Relaxed structures: NbTi3Si4

Biaxial strain was applied to NbTi3Si4 in the (001) plane. Positive strain is tensile. Indices refer to the conventional cell of the ordered crystal (Pmmm). The atoms and the rest of the lattice relaxed, so that the only stress is the imposed one.

NbTi3Si4 (Pmmm), +0.5% biaxial strain in the (001) plane, relaxed in PBEsol (VASP):
{"group": "Pmmm", "cell": {"a": 3.567, "b": 4.334, "c": 7.529}, "sites": [["Nb", "1b", 0.5, 0, 0], ["Si", "2q", 0, 0, 0.2551], ["Si", "2t", 0.5, 0.5, 0.2516], ["Ti", "1d", 0.5, 0, 0.5], ["Ti", "1e", 0, 0.5, 0], ["Ti", "1g", 0, 0.5, 0.5]]}

NbTi3Si4 (Pmmm), +1% biaxial strain in the (001) plane, relaxed in PBEsol (VASP):
{"group": "Pmmm", "cell": {"a": 3.584, "b": 4.355, "c": 7.492}, "sites": [["Nb", "1b", 0.5, 0, 0], ["Si", "2q", 0, 0, 0.2551], ["Si", "2t", 0.5, 0.5, 0.2514], ["Ti", "1d", 0.5, 0, 0.5], ["Ti", "1e", 0, 0.5, 0], ["Ti", "1g", 0, 0.5, 0.5]]}

NbTi3Si4 (Pmmm), +1.5% biaxial strain in the (001) plane, relaxed in PBEsol (VASP):
{"group": "Pmmm", "cell": {"a": 3.602, "b": 4.377, "c": 7.455}, "sites": [["Nb", "1b", 0.5, 0, 0], ["Si", "2q", 0, 0, 0.2551], ["Si", "2t", 0.5, 0.5, 0.2513], ["Ti", "1d", 0.5, 0, 0.5], ["Ti", "1e", 0, 0.5, 0], ["Ti", "1g", 0, 0.5, 0.5]]}

NbTi3Si4 (Pmmm), +1.5% biaxial strain in the (001) plane, other dimensions held, relaxed in PBEsol (VASP):
{"group": "Pmmm", "cell": {"a": 3.602, "b": 4.377, "c": 7.568}, "sites": [["Nb", "1b", 0.5, 0, 0], ["Si", "2q", 0, 0, 0.2548], ["Si", "2t", 0.5, 0.5, 0.2512], ["Ti", "1d", 0.5, 0, 0.5], ["Ti", "1e", 0, 0.5, 0], ["Ti", "1g", 0, 0.5, 0.5]]}
